Relaxed structures: MgCuZn4O6

Hydrostatic pressure was applied to MgCuZn4O6. The atoms and the lattice relaxed at each pressure.

MgCuZn4O6 (P3m1), at 2 GPa, spin-polarized, relaxed in PBE (VASP):
{"group": "P3m1", "cell": {"a": 3.263, "c": 15.718}, "sites": [["Cu", "1b", "1/3", "2/3", 0.9977], ["Mg", "1b", "1/3", "2/3", 0.6651], ["O", "1b", "1/3", "2/3", 0.1268], ["O", "1b", "1/3", "2/3", 0.4613], ["O", "1b", "1/3", "2/3", 0.7918], ["O", "1c", "2/3", "1/3", 0.2937], ["O", "1c", "2/3", "1/3", 0.629], ["O", "1c", "2/3", "1/3", 0.9613], ["Zn", "1b", "1/3", "2/3", 0.3334], ["Zn", "1c", "2/3", "1/3", 0.1654], ["Zn", "1c", "2/3", "1/3", 0.5016], ["Zn", "1c", "2/3", "1/3", 0.8335]]}

MgCuZn4O6 (P3m1), at 4 GPa, spin-polarized, relaxed in PBE (VASP):
{"group": "P3m1", "cell": {"a": 3.249, "c": 15.634}, "sites": [["Cu", "1b", "1/3", "2/3", 0.9976], ["Mg", "1b", "1/3", "2/3", 0.6651], ["O", "1b", "1/3", "2/3", 0.1267], ["O", "1b", "1/3", "2/3", 0.4614], ["O", "1b", "1/3", "2/3", 0.7918], ["O", "1c", "2/3", "1/3", 0.2936], ["O", "1c", "2/3", "1/3", 0.6291], ["O", "1c", "2/3", "1/3", 0.9614], ["Zn", "1b", "1/3", "2/3", 0.3333], ["Zn", "1c", "2/3", "1/3", 0.1654], ["Zn", "1c", "2/3", "1/3", 0.5016], ["Zn", "1c", "2/3", "1/3", 0.8335]]}

MgCuZn4O6 (P3m1), at 8 GPa, spin-polarized, relaxed in PBE (VASP):
{"group": "P3m1", "cell": {"a": 3.223, "c": 15.476}, "sites": [["Cu", "1b", "1/3", "2/3", 0.9973], ["Mg", "1b", "1/3", "2/3", 0.6651], ["O", "1b", "1/3", "2/3", 0.1266], ["O", "1b", "1/3", "2/3", 0.4615], ["O", "1b", "1/3", "2/3", 0.7918], ["O", "1c", "2/3", "1/3", 0.2936], ["O", "1c", "2/3", "1/3", 0.6294], ["O", "1c", "2/3", "1/3", 0.9616], ["Zn", "1b", "1/3", "2/3", 0.3333], ["Zn", "1c", "2/3", "1/3", 0.1652], ["Zn", "1c", "2/3", "1/3", 0.5017], ["Zn", "1c", "2/3", "1/3", 0.8334]]}
